Crystal record: Mn2SbO5 (P-1)

The starting structure is that of MnBiVO5 (P-1), with Bi replaced by Sb, and V replaced by Mn.

Method
VASP relaxed the atoms and the lattice in PBE+U, with PBE PAW potentials (O, Mn_pv, Sb), a 520 eV cutoff, Gaussian smearing of 0.05 eV, U = 3.9 eV on Mn d and 5×4×4 k-points along the computed cell's own vectors. r2SCAN was run once at that geometry, with no U, from the same starting spins. The spins are collinear and spin–orbit coupling is left out, so no moment has an orbital part. An atom's moment is the part within a sphere round it, so the atoms' moments needn't add up to the cell's. In a test, such moments on V to Ni lay typically 0.2 to 0.4 μB from measured ordered moments. In a test, a search of spin orders like the one below ended with antiparallel spins for three in four known antiferromagnets, and with parallel ones for seven in eight ferromagnets.

Computing times, on virtual CPUs of a shared Intel Xeon server
Method | k-points | Work | Runs | Total CPU time
PBE+U (VASP) | 5×4×4 | 1 cell of 16 atoms, relaxed | 6 | 2.4 h
r2SCAN (VASP) | 5×4×4 | 1 cell of 16 atoms, fixed geometry | 1 | 52 min
A total includes any relaxation, mostly from another method's geometry, and further runs for band edges, spin states, other properties or references, whose cells and meshes can differ.

In a metal, r2SCAN tends to overstate moments. The PBE+U formation energy is against the pure elements, each relaxed by the same method but with no U on Mn. It includes the fitted corrections of Wang et al. (2021) that the Materials Project uses: −0.687 eV for each O and −1.668 eV for each Mn. In a test on known compounds, such values lay typically 0.05 eV per atom from measured enthalpies, and over 0.18 in one case of ten. It doesn't show whether the crystal is stable against other compounds.

Results
Property | Method and value
Net spin moment of the 16-atom cell | PBE+U gives 14.00 μB, r2SCAN gives 13.98 μB
Formation energy | PBE+U gives −1.743 eV/atom
Volume | PBE+U gives 13.39 Å³ per atom

In PBE+U the state given has parallel spins, and no gap or one of under 0.1 eV. Its spins started with sizes of 5 μB on Mn. The crystal was first relaxed from a start with parallel spins, and two other patterns of signs were then tried at that geometry. The first state is the one given. The nearest other had antiparallel spins that cancel, and lay 80 meV per atom of Mn above it. An order that wasn't tried may lie lower. The relaxation kept the symmetry of the atoms and their starting spins. Any distortions of under 0.02 Å were then averaged out.

Structure
The crystal is triclinic, P-1 (No. 2), with a = 5.036 Å, b = 6.681 Å, c = 7.253 Å, α = 111.6°, β = 102.7°, γ = 98.3°. These and the sites are of the conventional cell, and the computed one has 16 atoms.

Element | Site | Position | Spin moment in PBE+U (μB) | Spin moment in r2SCAN (μB)
O | 2i | 0.2439, 0.6360, 0.2589 | −0.09 | −0.02
O | 2i | 0.4234, 0.0987, 0.2918 | −0.04 | 0.02
O | 2i | 0.3911, 0.2849, 0.0071 | −0.17 | −0.05
O | 2i | 0.2687, 0.4945, 0.5515 | −0.07 | −0.02
O | 2i | 0.9399, 0.2118, 0.1675 | −0.13 | −0.05
Mn | 2i | 0.2907, 0.7719, 0.0686 | 3.98 | 3.76
Mn | 2i | 0.3323, 0.3639, 0.2636 | 3.35 | 3.10
Sb | 2i | 0.1556, 0.7865, 0.5500 | −0.01 | 0.01